Ag6BiSb (Pmm2)

This crystal was modelled from Ag3Sb (Pmmn) by replacing 50% of the Sb by Bi in an ordered pattern.

Our DFT code relaxed the cell in r2SCAN, with our DFT code's soft PAW datasets, plane waves to 500 eV, Gaussian smearing of 0.1 eV. A copy was also relaxed with the hybrid HSE06 (our DFT code), PBEsol (our DFT code) and the machine-learned potential MACE-MPA-0.

Computing times, on virtual CPUs of a shared AMD EPYC server
Method | k-points | One run
r2SCAN (our DFT code) | 7×6×7 | 2.6 min on 1 CPU
r2SCAN (VASP) | 7×6×7 | not given
PBEsol (our DFT code) | 7×6×7 | 98 s on 1 CPU
TASK (VASP) | 7×6×7 | not given
r2SCAN+D4 (VASP) | 7×6×7 | not given
HSE06 (our DFT code) | 6×5×6 | 81 s on 6 CPUs
MACE-MPA-0 | n/a | under 1 s on 1 CPU
One run is the wall time to compute the 8-atom cell from scratch, at fixed geometry with those k-points, plus any analysis of its bands, orbitals and charges, which differs between methods.

HSE06 tends to make a metal's bands too wide and its moments too large, so a GGA is often nearer to measurement. The density of states is a broadened average over interpolated bands, and can be 20% or more from the value at the Fermi level itself.

Orthorhombic, Pmm2 (No. 25), with a = 4.847 Å, b = 6.056 Å, c = 5.457 Å
Ag 1d (1/2, 1/2, 0.183), 1a (0, 0, 0.802), 2h (1/2, 0.256, 0.653), 2g (0, 0.255, 0.353)
Bi 1c (1/2, 0, 0.163)
Sb 1b (0, 1/2, 0.841)

At 0 K, r2SCAN finds no imaginary vibration at the zone centre. In r2SCAN it is unstable against its elements.

Property | r2SCAN | HSE06 | PBEsol | MACE-MPA-0
Formation energy (eV/atom) | 0.067 | 0.004 | 0.039 | 0.032
Volume per atom (Å³) | 20.02 | 20.20 | 19.20 | 20.67
Bulk modulus (GPa) | n/a | n/a | 92 | 67
Density of states within 0.4 eV of E_F (states/eV per atom) | 0.25 | 0.20 | 0.29 | n/a
Shear modulus (GPa) | n/a | n/a | 16 | 15
Debye temperature from elasticity (K) | n/a | n/a | 155 | 150

It has no band gap in r2SCAN. It has none in HSE06 either.